Relaxed structures: Ga4AlAsSb4

One point defect at a time was put into Ga4AlAsSb4: Ga vacancy (site 2 of 4); Sb-on-Ga antisite (site 2 of 4); Ga vacancy (site 4 of 4). The perfect cell has 30 atoms. Its lattice was held, and the atoms relaxed.

Ga4AlAsSb4 (Cm), relaxed in r2SCAN:
{"group": "Cm", "cell": {"a": 14.173, "b": 4.286, "c": 10.47, "beta": 119.61}, "sites": [["Al", "2a", 0.0119, 0, 0.0013], ["As", "2a", 0.2018, 0, 0.0507], ["Ga", "2a", 0.0973, 0.5, 0.4031], ["Ga", "2a", 0.2022, 0, 0.8146], ["Ga", "2a", 0.292, 0.5, 0.1851], ["Ga", "2a", 0.397, 0, 0.596], ["Sb", "2a", 0.1017, 0.5, 0.6585], ["Sb", "2a", 0.296, 0.5, 0.4416], ["Sb", "2a", 0.4024, 0, 0.8521], ["Sb", "2a", 0.4978, 0.5, 0.2469]]}

A neutral Ga vacancy (site 2 of 4) in Ga4AlAsSb4 (Cm), 30-atom cell, relaxed in r2SCAN:
29
Lattice="7.0864 -6.4288 -0.0075 7.0864 6.4288 -0.0075 -5.1634 0 9.1084" pbc="T T T"
Al 6.961 -2.204 0.032
Al 14.047 0.061 0.024
Sb 7.697 0.01 1.334
Sb 7.697 4.276 1.334
Sb 7.971 -4.286 1.418
Ga 3.264 -2.076 1.699
Ga 10.35 -0.067 1.692
Sb 3.793 0.213 2.991
Sb 3.793 4.073 2.991
Sb 3.889 -4.286 3.101
Ga 6.497 -4.286 3.616
Ga 6.382 0.019 3.652
Ga 6.382 4.267 3.652
Sb 7.067 -2.142 5.066
Sb -0.02 -0.001 5.074
Sb 7.09 2.143 5.07
Ga 2.647 -4.286 5.441
Ga 2.636 -0.014 5.365
Ga 2.635 4.299 5.365
Sb 3.204 2.143 6.825
Sb 3.253 -2.137 6.862
Sb -3.834 -0.006 6.87
Ga 5.815 2.143 7.423
Ga 5.872 -2.212 7.466
Ga -1.215 0.069 7.474
As 6.427 0.002 8.646
As -0.66 -2.145 8.654
As -0.748 2.143 8.806
Al 1.695 2.143 9.052

A neutral Ga vacancy (site 2 of 4) in Ga4AlAsSb4 (Cm), 30-atom cell, relaxed in PBEsol:
29
Lattice="7.0639 -6.4119 -0.009 7.0639 6.4119 -0.009 -5.149 0 9.0757" pbc="T T T"
Al 6.95 -2.209 0.033
Al 14.014 0.072 0.024
Sb 7.676 0.007 1.341
Sb 7.676 4.267 1.341
Sb 8.052 -4.275 1.418
Ga 3.265 -2.048 1.709
Ga 10.328 -0.089 1.7
Sb 3.751 0.315 2.92
Sb 3.751 3.96 2.92
Sb 3.886 -4.275 3.079
Ga 6.5 -4.275 3.574
Ga 6.334 0.017 3.643
Ga 6.334 4.257 3.643
Sb 7.035 -2.14 5.048
Sb -0.029 0.003 5.057
Sb 7.063 2.137 5.053
Ga 2.633 -0.009 5.312
Ga 2.633 4.283 5.312
Ga 2.651 -4.275 5.42
Sb 3.247 -2.118 6.829
Sb -3.817 -0.019 6.838
Sb 3.167 2.137 6.8
Ga 5.78 2.137 7.398
Ga 5.862 -2.215 7.455
Ga -1.202 0.078 7.464
As -0.658 -2.14 8.626
As 6.405 0.003 8.617
As -0.805 2.137 8.858
Al 1.661 2.137 9.028

A neutral Sb-on-Ga antisite (site 2 of 4) in Ga4AlAsSb4 (Cm), 30-atom cell, relaxed in r2SCAN:
30
Lattice="7.0864 -6.4288 -0.0075 7.0864 6.4288 -0.0075 -5.1634 0 9.1084" pbc="T T T"
Al 6.882 -2.132 0.003
Al 13.968 -0.011 -0.005
Sb 7.714 0.01 1.319
Sb 7.714 4.276 1.319
Sb 7.382 -4.286 1.405
Sb 3.246 2.143 1.554
Ga 3.26 -2.158 1.685
Ga 10.346 0.015 1.677
Sb 3.824 -4.286 3.141
Sb 3.914 -0.118 3.228
Sb 3.914 4.404 3.228
Ga 6.505 0.016 3.653
Ga 6.505 4.27 3.653
Ga 6.36 -4.286 3.791
Sb 7.11 -2.111 5.056
Sb 0.024 -0.032 5.064
Sb 7.087 2.143 5.083
Ga 2.582 -4.286 5.45
Ga 2.62 -0.021 5.516
Ga 2.62 4.306 5.516
Sb 3.321 2.143 6.832
Sb 3.22 -2.182 6.903
Sb -3.867 0.039 6.911
Ga 5.832 -2.109 7.355
Ga -1.254 -0.034 7.362
Ga 5.874 2.143 7.425
As -0.424 2.143 8.259
As -0.691 -2.125 8.641
As 6.395 -0.017 8.634
Al 1.867 2.143 9.018

A neutral Sb-on-Ga antisite (site 2 of 4) in Ga4AlAsSb4 (Cm), 30-atom cell, relaxed in PBEsol:
30
Lattice="7.0639 -6.4119 -0.009 7.0639 6.4119 -0.009 -5.149 0 9.0757" pbc="T T T"
Al 6.864 -2.119 -0.006
Al 13.928 -0.018 -0.015
Sb 7.696 0.01 1.317
Sb 7.696 4.265 1.317
Sb 7.362 -4.275 1.388
Sb 3.237 2.137 1.548
Ga 3.255 -2.154 1.675
Ga 10.319 0.016 1.666
Sb 3.824 -4.275 3.12
Sb 3.906 -0.122 3.213
Sb 3.906 4.396 3.213
Ga 6.487 0.015 3.642
Ga 6.487 4.26 3.642
Ga 6.35 -4.275 3.78
Sb 7.086 -2.108 5.044
Sb 0.022 -0.03 5.053
Sb 7.058 2.137 5.067
Ga 2.573 -4.275 5.415
Ga 2.612 -0.015 5.493
Ga 2.612 4.289 5.493
Sb 3.305 2.137 6.812
Sb 3.204 -6.373 6.866
Sb 3.204 -2.176 6.866
Ga 5.8 -2.095 7.332
Ga -1.264 -0.042 7.341
Ga 5.855 2.137 7.405
As -0.452 2.137 8.241
As -0.693 -2.122 8.605
As 6.371 -0.016 8.596
Al 1.85 2.137 8.996

A neutral Ga vacancy (site 4 of 4) in Ga4AlAsSb4 (Cm), 30-atom cell, relaxed in r2SCAN:
29
Lattice="7.0864 -6.4288 -0.0075 7.0864 6.4288 -0.0075 -5.1634 0 9.1084" pbc="T T T"
Al 6.945 -2.083 0.027
Al 6.945 2.083 0.027
Sb 7.724 -4.293 1.353
Sb 7.724 4.293 1.353
Sb 7.54 0 1.59
Ga 3.311 -2.099 1.712
Ga 10.244 0 1.68
Ga 3.311 2.099 1.712
Sb 3.871 -4.289 3.116
Sb 4.21 0 3.122
Sb 3.871 4.289 3.116
Ga 6.475 -4.217 3.693
Ga 6.475 4.217 3.693
Sb 6.997 -1.907 4.944
Sb 6.997 1.907 4.944
Sb 0.05 0 5.059
Ga 2.533 -4.294 5.419
Ga 2.715 0 5.355
Ga 2.533 4.294 5.419
Sb 3.21 -2.13 6.857
Sb -3.855 0 6.851
Sb 3.21 2.13 6.857
Ga 5.849 -2.145 7.349
Ga 5.849 2.145 7.349
Ga -1.222 0 7.418
As -0.655 -2.151 8.638
As 6.361 0 8.636
As -0.655 2.151 8.638
Al 8.823 0 9.08

A neutral Ga vacancy (site 4 of 4) in Ga4AlAsSb4 (Cm), 30-atom cell, relaxed in PBEsol:
29
Lattice="7.0639 -6.4119 -0.009 7.0639 6.4119 -0.009 -5.149 0 9.0757" pbc="T T T"
Al 6.936 -2.057 0.047
Al 6.936 2.057 0.047
Sb 7.712 -4.284 1.352
Sb 7.712 4.284 1.352
Ga 3.317 -2.083 1.713
Sb 7.488 0 1.683
Ga 10.196 0 1.668
Ga 3.317 2.083 1.713
Sb 3.859 -4.28 3.108
Sb 4.28 0 3.134
Sb 3.859 4.28 3.108
Ga 6.462 -4.195 3.687
Ga 6.462 4.195 3.687
Sb 6.936 -1.827 4.867
Sb 6.936 1.827 4.867
Sb 0.056 0 5.039
Ga 2.718 0 5.321
Ga 2.496 -4.283 5.394
Ga 2.496 4.283 5.394
Sb 3.189 -2.127 6.829
Sb -3.851 0 6.823
Sb 3.189 2.127 6.829
Ga 5.832 -2.141 7.295
Ga 5.832 2.141 7.295
Ga -1.212 0 7.392
As -0.647 -2.15 8.601
As 6.316 0 8.59
As -0.647 2.15 8.601
Al 8.779 0 9.042
